Relaxed structures: TiPd3

In TiPd3, every Pd atom was replaced by Co, Zn or Pt. Each began in the structure of TiPd3, and the atoms and the lattice relaxed within its symmetry.

TiZn3 (Pm-3m), held on the lattice of TiPd3, relaxed in PBEsol (VASP):
{"group": "Pm-3m", "cell": {"a": 3.866}, "sites": [["Ti", "1a", 0, 0, 0], ["Zn", "3c", 0, 0.5, 0.5]]}
